Relaxed structures: Si3CGe2

Films of Si3CGe2 with (11-20) faces were cut to different thicknesses. Each has the bulk's composition, and bare surfaces. Indices refer to the conventional cell of the ordered crystal (P3m1). The in-plane lattice was held at the bulk's, and all atoms relaxed.

The (11-20) surface of Si3CGe2 (P3m1), 3.6 Å film, relaxed in LDA (GPAW):
12
Lattice="9.0483 0 0 0 6.256 0 0 0 14.8056" pbc="T T F"
Ge 5.063 1.011 6.044
Ge 8.238 4.829 6.016
Si 6.141 5.384 7.115
Si 3.002 1.392 7.244
C 2.125 2.987 7.254
Si 0.314 0.037 7.439
Si 0.314 3.165 7.367
Si 3.002 4.52 7.562
C 2.125 6.115 7.552
Si 6.141 2.256 7.69
Ge 8.238 1.701 8.79
Ge 5.063 4.139 8.762

The (11-20) surface of Si3CGe2 (P3m1), 5.4 Å film, relaxed in LDA (GPAW):
18
Lattice="9.0483 0 0 0 6.256 0 0 0 16.6111" pbc="T T F"
Ge 5.045 1.172 5.954
Ge 8.512 5.496 6.027
Si 0.314 3.327 6.75
C 2.064 2.904 6.942
Si 2.89 1.222 7.046
Si 6.219 5.53 6.952
Si 5.843 1.511 8.306
Ge 8.242 1.849 8.306
Ge 5.142 3.854 8.306
Si 2.745 4.059 8.306
Si 0.35 5.906 8.306
C 2.24 6.079 8.306
Si 2.89 1.222 9.565
C 2.064 2.904 9.669
Si 6.219 5.53 9.659
Si 0.314 3.327 9.861
Ge 8.512 5.496 10.584
Ge 5.045 1.172 10.658

The (11-20) surface of Si3CGe2 (P3m1), 7.2 Å film, relaxed in LDA (GPAW):
24
Lattice="9.0483 0 0 0 6.256 0 0 0 18.4167" pbc="T T F"
Ge 4.935 1.191 5.829
Ge 8.574 5.476 5.92
Si 6.196 5.594 6.71
Si 0.356 3.38 6.82
Si 2.878 1.223 7.174
C 2.065 2.903 7.171
Si 5.916 1.754 8.038
Si 0.313 6.033 8.193
Ge 8.307 1.906 8.264
Ge 5.202 4.067 8.257
Si 2.799 4.126 8.368
C 2.224 6.139 8.356
Si 2.799 0.998 10.049
C 2.224 3.011 10.061
Ge 5.202 0.939 10.16
Si 0.313 2.905 10.224
Ge 8.307 5.034 10.152
Si 5.916 4.882 10.379
Si 2.878 4.351 11.243
C 2.065 6.031 11.246
Si 0.356 0.252 11.596
Si 6.196 2.466 11.707
Ge 8.574 2.348 12.497
Ge 4.935 4.319 12.588
